Crystal record: KMg2GaO4 (I-42m)

KMg2GaO4 was built from AgZn2GaO4 (I-42m) by replacing Zn by Mg, then replacing Ag by K.

Method
The geometry is from HSE06 (our DFT code, 420 eV cutoff) under symmetry constraints. Single-point runs followed with the hybrid r2SCAN50+SOC (our DFT code) and RPA@r2SCAN (VASP). Values from r2SCAN (our DFT code) follow a separate relaxation.

Computing times, on virtual CPUs of a shared AMD EPYC server
Method | k-points | One run
HSE06 (our DFT code) | 10×10×10 | 60 s on 12 CPUs
HSE06 (VASP) | 3×3×3 | not given
r2SCAN (our DFT code) | 10×10×10 | 74 s on 1 CPU
rSCAN (VASP) | 10×10×10 | not given
r2SCAN50+SOC (our DFT code) | 5×5×5 | 4.2 min on 6 CPUs
RPA@r2SCAN (VASP) | n/a | not given
HSE06+BSE (VASP) | 7×7×7 | not given
One run is the wall time to compute the 8-atom cell from scratch, at fixed geometry with those k-points, plus any analysis of its bands, orbitals and charges, which differs between methods. Semilocal runs correct the energies, forces and stresses of HSE06 (VASP) for a coarse k-mesh, and a single run's time leaves them out. The time of a method with +BSE in its name includes its semilocal bands and screening, but not the run whose gap it borrows. The RPA's time for a cell covers about twenty starts of its program, on the primitive cell and several k-meshes, which count as one run.

The RPA's numerical error is about 5 meV per atom in a crystal with a clear gap and 15 in one without, or at times three times that, so it doesn't resolve smaller differences. r2SCAN50 is a global hybrid on r2SCAN. r2SCAN50 typically makes a semiconductor's gap 2.2 eV too wide.

Structure
The crystal is tetragonal (I-42m). Its primitive cell in fractional coordinates:
a, b, c = 5.379, 5.379, 5.379 Å; α, β, γ = 122.66°, 122.66°, 85.45°
O 0.1548 0.551 0
O 0.449 0.449 0.6038
O 0.551 0.1548 0
O 0.8452 0.8452 0.3962
Mg 0.25 0.75 0.5
Mg 0.75 0.25 0.5
Ga 0.5 0.5 0
K 0 0 0

K has 4 O at 2.49 Å; Mg has 4 O at 2.03 Å; Ga has 4 O at 1.86 Å.

Stability
At 0 K, PBEsol in the program VASP finds no imaginary vibration at the zone centre.

Properties
Band gap (eV): HSE06 gives 4.48, r2SCAN gives 3.47, r2SCAN50+SOC gives 7.77
Formation energy (eV/atom): HSE06 gives −2.173, r2SCAN gives −2.323, RPA@r2SCAN gives −2.398
Volume per atom (Å³): HSE06 gives 13.16, r2SCAN gives 13.05
Harmonic-mean electron mass (m_e): r2SCAN gives 0.363

In HSE06 the gap is nearly direct; the conduction edge is mainly O s and Mg s. Excitons were added by the Bethe-Salpeter equation (HSE06+BSE, in VASP), on r2SCAN bands moved rigidly to the gap of HSE06. In tests, such excitons' binding energies lay 10 to 90% above those of published calculations. The ions are held still. In a polar crystal their screening weakens the real binding, at times severalfold if it is well under 1 eV. The equation's k-mesh and limited bands can put its refractive index 5% off, or 10% near the absorption edge. HSE06's gap is often 1 to 3 eV too narrow in a wide-gap crystal, and about 1 eV in a thin film, which puts the excitons too low by as much, and an index up to 15% too high. In HSE06+BSE, the lowest direct exciton's binding energy is 0.66 eV, the lowest bright exciton's energy is 3.83 eV and the mean refractive index at 589 nm is 1.83. The binding energy counts from the smallest direct gap, and that exciton is bright.